Relaxed structures: YScInN3

In YScInN3, one N atom in 12 (site 2 of 6) was replaced by C or S. All runs used one cell of 24 atoms, in which the atoms and the lattice relaxed.

YScInN3 (Cm), relaxed in r2SCAN (VASP):
{"group": "Cm", "cell": {"a": 17.187, "b": 3.328, "c": 5.77, "beta": 109.26}, "sites": [["In", "2a", 0.1654, 0.5, 0.3352], ["In", "2a", 0.3371, 0.5, 0.1724], ["N", "2a", 0.0784, 0, 0.4215], ["N", "2a", 0.0813, 0.5, 0.9003], ["N", "2a", 0.2508, 0, 0.2631], ["N", "2a", 0.256, 0.5, 0.7431], ["N", "2a", 0.4157, 0, 0.0879], ["N", "2a", 0.4162, 0.5, 0.5827], ["Sc", "2a", 0.332, 0, 0.6539], ["Sc", "2a", 0.4993, 0, 0.5032], ["Y", "2a", 0.1703, 0, 0.836], ["Y", "2a", 0.4978, 0.5, 0.0007]]}

YScInN3 (Cm), relaxed in PBEsol (Quantum ESPRESSO):
{"group": "Cm", "cell": {"a": 17.061, "b": 3.308, "c": 5.732, "beta": 109.2}, "sites": [["In", "2a", 0.1648, 0.5, 0.3351], ["In", "2a", 0.3374, 0.5, 0.1725], ["N", "2a", 0.0773, 0, 0.4226], ["N", "2a", 0.0809, 0.5, 0.8973], ["N", "2a", 0.2506, 0, 0.2638], ["N", "2a", 0.2562, 0.5, 0.7426], ["N", "2a", 0.4161, 0, 0.0871], ["N", "2a", 0.4161, 0.5, 0.5843], ["Sc", "2a", 0.3323, 0, 0.6531], ["Sc", "2a", 0.4998, 0, 0.5045], ["Y", "2a", 0.1708, 0, 0.8364], ["Y", "2a", 0.4977, 0.5, 0.0008]]}

C substituting for N (site 2 of 6) in YScInN3 (Cm), 1 in 12, spin-polarized, relaxed in PBEsol (Quantum ESPRESSO):
24
Lattice="-0.0008 6.6291 0.0004 1.9547 -3.3151 -5.4179 -6.6576 -1.6568 -5.3536" pbc="T T T"
Y -4.694 -1.642 -10.747
Y -4.694 1.644 -10.748
C -3.715 -3.314 -9.372
N -3.756 -0.001 -9.399
In -2.888 -1.648 -8.09
In -2.886 1.648 -8.093
N -4.738 -1.651 -6.683
N -1.909 0 -6.728
N -4.737 1.651 -6.683
N -1.88 3.312 -6.656
Sc -3.757 -0.001 -5.45
In -0.884 -1.659 -5.364
In -0.901 1.657 -5.362
Sc -3.743 3.317 -5.441
N -2.859 -1.666 -4.164
N -2.867 1.665 -4.159
N 0.09 0.006 -3.956
N 0.114 3.311 -3.933
Y -1.975 0.001 -2.729
Sc 0.959 1.661 -2.671
Y -1.96 3.312 -2.732
Sc 0.965 4.968 -2.675
N -0.886 1.656 -1.419
N -0.89 4.973 -1.417

S substituting for N (site 2 of 6) in YScInN3 (Cm), 1 in 12, relaxed in r2SCAN (VASP):
24
Lattice="-0.0004 6.7531 0.0032 1.9523 -3.3793 -5.5299 -6.7589 -1.6904 -5.5029" pbc="T T T"
S -3.755 -3.38 -9.573
N -3.834 -0.004 -9.612
Sc -5.745 -0.004 -8.237
In -2.874 -1.554 -8.142
In -2.869 1.549 -8.143
N -4.82 -1.673 -6.891
N -4.818 1.667 -6.885
N -1.894 0.001 -6.819
N -1.948 3.362 -6.82
Sc -3.727 -0.007 -5.63
In -0.905 -1.716 -5.47
Sc -3.851 3.375 -5.548
In -0.965 1.712 -5.444
N -2.935 -1.699 -4.259
N -2.945 1.692 -4.248
N 0.056 -0.004 -4.079
N 0.075 3.374 -4.067
Y -2.032 0.01 -2.819
Y -1.962 3.361 -2.837
Sc 0.85 5.078 -2.706
N -0.938 5.064 -1.485
N -0.934 1.686 -1.44
Y -0.058 3.451 -0.081
Y -0.05 6.681 -0.082

S substituting for N (site 2 of 6) in YScInN3 (Cm), 1 in 12, relaxed in PBEsol (Quantum ESPRESSO):
24
Lattice="-0.0002 6.7101 0.0032 1.9382 -3.3577 -5.4948 -6.7029 -1.68 -5.4652" pbc="T T T"
N -3.806 -0.006 -9.562
S -3.722 -3.358 -9.515
Sc -5.707 -0.005 -8.182
In -2.85 -1.543 -8.089
In -2.844 1.537 -8.092
N -4.782 -1.66 -6.837
N -1.867 0 -6.761
N -4.778 1.654 -6.828
N -1.933 3.342 -6.768
Sc -3.702 -0.007 -5.604
Sc -3.824 3.351 -5.515
In -0.892 -1.706 -5.431
In -0.948 1.701 -5.404
N -2.918 -1.689 -4.233
N -2.925 1.682 -4.224
N 0.071 -0.004 -4.032
N 0.091 3.354 -4.019
Y -2.024 0.009 -2.804
Y -1.952 3.341 -2.823
Sc 0.84 5.047 -2.696
N -0.925 5.033 -1.486
N -0.913 1.675 -1.444
Y -0.057 3.429 -0.084
Y -0.05 6.639 -0.083
